Relaxed structures: AgCl

One point defect at a time was put into AgCl: Cl vacancy; Ag interstitial. The perfect cell has 32 atoms. Its lattice was held, and the atoms relaxed.

AgCl (Fm-3m), relaxed in RPBE (SIESTA):
{"group": "Fm-3m", "cell": {"a": 5.773}, "sites": [["Ag", "4a", 0, 0, 0], ["Cl", "4b", 0, 0, 0.5]]}

A neutral Cl vacancy in AgCl (Fm-3m), 32-atom cell, relaxed in PBE (VASP):
31
Lattice="-5.6052 -5.6052 -5.6052 -5.6052 -5.6052 5.6052 -5.6052 5.6052 5.6052" pbc="T T T"
Cl -5.736 -5.392 -2.823
Ag -4.926 -2.838 -2.788
Cl -8.304 -2.535 -2.494
Ag -2.848 -2.814 -0.739
Cl -8.402 -5.852 -0.125
Ag -11.206 -5.579 0.024
Ag -8.432 -2.758 0.018
Ag -11.186 -0.036 -0.006
Cl -5.366 -2.835 0.116
Ag -8.484 -8.356 0.764
Cl -8.721 -2.745 2.524
Cl -13.741 -3.115 2.746
Ag -11.235 -2.831 2.748
Ag -6.384 2.737 2.74
Ag -8.355 -6.354 2.845
Cl -10.952 -5.803 2.825
Ag -13.969 -5.631 2.823
Cl -5.844 -5.465 2.825
Ag -5.499 -2.79 2.831
Cl -5.52 -0.093 2.769
Ag -2.832 0.089 2.784
Ag -8.45 0.708 2.836
Cl -5.816 2.775 5.329
Cl -8.406 -0.13 5.359
Ag -8.393 -2.836 5.495
Cl -5.68 -2.774 5.542
Ag -11.239 -5.603 5.579
Ag -11.218 -0.015 5.618
Cl -8.4 -5.533 5.669
Cl -14.016 -5.349 5.816
Cl -11.074 -2.783 5.869

A neutral Ag interstitial in AgCl (Fm-3m), 32-atom cell, relaxed in RPBE (SIESTA):
{"group": "I-43m", "cell": {"a": 11.546}, "sites": [["Ag", "2a", 0, 0, 0], ["Ag", "8c", 0.146, 0.146, 0.146], ["Ag", "24g", 0.124, 0.3747, 0.3747], ["Cl", "8c", 0.1359, 0.1359, 0.8641], ["Cl", "24g", 0.1192, 0.377, 0.623]]}
